Relaxed structures: Pd4S

In Pd4S, one S atom in 8 was replaced by O, P or Se. All runs used one cell of 40 atoms, in which the atoms and the lattice relaxed.

O substituting for S in Pd4S (P-421c), 1 in 8, relaxed in r2SCAN:
{"group": "I-4", "cell": {"a": 10.232, "c": 11.285}, "sites": [["O", "2d", 0, 0.5, 0.75], ["Pd", "8g", 0.0724, 0.8672, 0.5796], ["Pd", "8g", 0.0726, 0.3668, 0.0763], ["Pd", "8g", 0.0782, 0.868, 0.0794], ["Pd", "8g", 0.0818, 0.3601, 0.5734], ["Pd", "8g", 0.1121, 0.3362, 0.8285], ["Pd", "8g", 0.1145, 0.824, 0.8289], ["Pd", "8g", 0.1168, 0.3225, 0.3246], ["Pd", "8g", 0.1168, 0.8229, 0.3285], ["S", "2c", 0, 0.5, 0.25], ["S", "4e", 0, 0, 0.2501], ["S", "8g", 0.2451, 0.7466, 0.5087]]}

O substituting for S in Pd4S (P-421c), 1 in 8, relaxed in PBEsol:
{"group": "I-4", "cell": {"a": 10.139, "c": 11.116}, "sites": [["O", "2d", 0, 0.5, 0.75], ["Pd", "8g", 0.0711, 0.367, 0.0762], ["Pd", "8g", 0.0719, 0.8673, 0.5799], ["Pd", "8g", 0.0766, 0.868, 0.0798], ["Pd", "8g", 0.0783, 0.3619, 0.5741], ["Pd", "8g", 0.1129, 0.3324, 0.828], ["Pd", "8g", 0.1154, 0.8223, 0.8297], ["Pd", "8g", 0.1165, 0.3214, 0.3249], ["Pd", "8g", 0.1177, 0.8218, 0.3291], ["S", "2c", 0, 0.5, 0.25], ["S", "4e", 0, 0, 0.2499], ["S", "8g", 0.2464, 0.7477, 0.5061]]}

P substituting for S in Pd4S (P-421c), 1 in 8, relaxed in r2SCAN:
{"group": "I-4", "cell": {"a": 10.294, "c": 11.227}, "sites": [["P", "2d", 0, 0.5, 0.75], ["Pd", "8g", 0.0705, 0.3697, 0.5802], ["Pd", "8g", 0.0738, 0.8661, 0.0792], ["Pd", "8g", 0.0738, 0.365, 0.0791], ["Pd", "8g", 0.0742, 0.8656, 0.5785], ["Pd", "8g", 0.1148, 0.3243, 0.8255], ["Pd", "8g", 0.1154, 0.3239, 0.3299], ["Pd", "8g", 0.1161, 0.824, 0.8287], ["Pd", "8g", 0.1176, 0.8244, 0.3288], ["S", "2c", 0, 0.5, 0.25], ["S", "4e", 0, 0, 0.2505], ["S", "8g", 0.2489, 0.7498, 0.9983]]}

P substituting for S in Pd4S (P-421c), 1 in 8, relaxed in PBEsol:
{"group": "I-4", "cell": {"a": 10.197, "c": 11.085}, "sites": [["P", "2d", 0, 0.5, 0.75], ["Pd", "8g", 0.0701, 0.3686, 0.5801], ["Pd", "8g", 0.0719, 0.8662, 0.0791], ["Pd", "8g", 0.0725, 0.3659, 0.079], ["Pd", "8g", 0.0726, 0.8662, 0.5786], ["Pd", "8g", 0.1159, 0.3223, 0.8268], ["Pd", "8g", 0.1161, 0.8224, 0.8288], ["Pd", "8g", 0.1162, 0.3224, 0.3294], ["Pd", "8g", 0.1172, 0.8228, 0.3289], ["S", "2c", 0, 0.5, 0.25], ["S", "4e", 0, 0, 0.2503], ["S", "8g", 0.2492, 0.7501, 0.9991]]}

Se substituting for S in Pd4S (P-421c), 1 in 8, relaxed in r2SCAN:
{"group": "I-4", "cell": {"a": 10.332, "c": 11.251}, "sites": [["Pd", "8g", 0.0709, 0.8647, 0.0779], ["Pd", "8g", 0.0732, 0.3623, 0.5765], ["Pd", "8g", 0.0741, 0.367, 0.0788], ["Pd", "8g", 0.0754, 0.8677, 0.5792], ["Pd", "8g", 0.1147, 0.8244, 0.3294], ["Pd", "8g", 0.1149, 0.8225, 0.8291], ["Pd", "8g", 0.1163, 0.3247, 0.3274], ["Pd", "8g", 0.1215, 0.318, 0.8315], ["S", "2c", 0, 0.5, 0.25], ["S", "4e", 0, 0, 0.2486], ["S", "8g", 0.2493, 0.2502, 0.0009], ["Se", "2d", 0, 0.5, 0.75]]}

Se substituting for S in Pd4S (P-421c), 1 in 8, relaxed in PBEsol:
{"group": "I-4", "cell": {"a": 10.231, "c": 11.111}, "sites": [["Pd", "8g", 0.0697, 0.8651, 0.0781], ["Pd", "8g", 0.0719, 0.362, 0.5761], ["Pd", "8g", 0.0724, 0.3673, 0.0787], ["Pd", "8g", 0.0741, 0.8682, 0.5795], ["Pd", "8g", 0.115, 0.8229, 0.3296], ["Pd", "8g", 0.1153, 0.821, 0.8292], ["Pd", "8g", 0.1167, 0.3233, 0.3273], ["Pd", "8g", 0.1215, 0.3169, 0.8315], ["S", "2c", 0, 0.5, 0.25], ["S", "4e", 0, 0, 0.2486], ["S", "8g", 0.2493, 0.2503, 0.0009], ["Se", "2d", 0, 0.5, 0.75]]}
